TaTi5C3N3 (P4mm)

This crystal was modelled from HfTi5C3N3 (P4mm; itself made from TiN by substitution) by replacing Hf by Ta.

The geometry is from r2SCAN (our DFT code, 500 eV cutoff) under symmetry constraints. Values from the hybrid HSE06 (our DFT code) follow a separate relaxation.

Computing times, on virtual CPUs of a shared AMD EPYC server
Method | k-points | One run
r2SCAN (our DFT code) | 11×11×3 | 55 s on 1 CPU
MS-B86bl (VASP) | 11×11×3 | not given
r2SCAN+SOC (our DFT code) | 11×11×3 | 1.8 min on 1 CPU
HSE06 (our DFT code) | 10×10×3 | 51 s on 6 CPUs
One run is the wall time to compute the 12-atom cell from scratch, at fixed geometry with those k-points, plus any analysis of its bands, orbitals and charges, which differs between methods.

The formation energy's elemental references include diamond-cubic C. The resistivity is only the part that phonons cause in a perfect, ordered crystal, by the Boltzmann equation with harmonic phonons and no thermal expansion. In tests, half of 74 compounds measured 1.1 to 2 times r2SCAN's value, or 1.2 to 2.1 times PBEsol's, in part from their defects. A quarter measured more, carbides often several times as much, and a few about a third less than was computed. Spin-orbit coupling is left out, and can matter with Ta: in tests with Ta, W, Re, Ir and Pt, leaving it out put the resistivity 4 to 36% low. The mean over directions is the inverse of the mean conductivity, and is near a polycrystal's value. HSE06 tends to make a metal's bands too wide and its moments too large, so a GGA is often nearer to measurement.

{"space_group": "P4mm (No. 99)", "abc_angstrom": [3.049, 3.049, 12.921], "angles": [90, 90, 90], "sites": [["C", "1b", 0.5, 0.5, 0.3333], ["C", "1a", 0, 0, 0.5021], ["C", "1b", 0.5, 0.5, 0], ["N", "1a", 0, 0, 0.1683], ["N", "1b", 0.5, 0.5, 0.6669], ["N", "1a", 0, 0, 0.8296], ["Ti", "1b", 0.5, 0.5, 0.1716], ["Ti", "1a", 0, 0, 0.3353], ["Ti", "1b", 0.5, 0.5, 0.5002], ["Ti", "1a", 0, 0, 0.6635], ["Ti", "1b", 0.5, 0.5, 0.8307], ["Ta", "1a", 0, 0, 0.9985]]}

Property | Method and value
Formation energy (eV/atom) | r2SCAN gives −1.445, HSE06 gives −1.386
Volume per atom (Å³) | r2SCAN gives 10.01, HSE06 gives 9.85
Resistivity from phonons at 300 K (mean over directions), in μΩ cm | r2SCAN gives 25.1

It has no band gap in r2SCAN, and the states at the Fermi level are mainly Ti d. It has none in HSE06 either. The tight-binding model GFN1-xTB has no result, as it failed a test of convergence.

At 0 K, r2SCAN finds no imaginary vibration in a supercell of 384 atoms.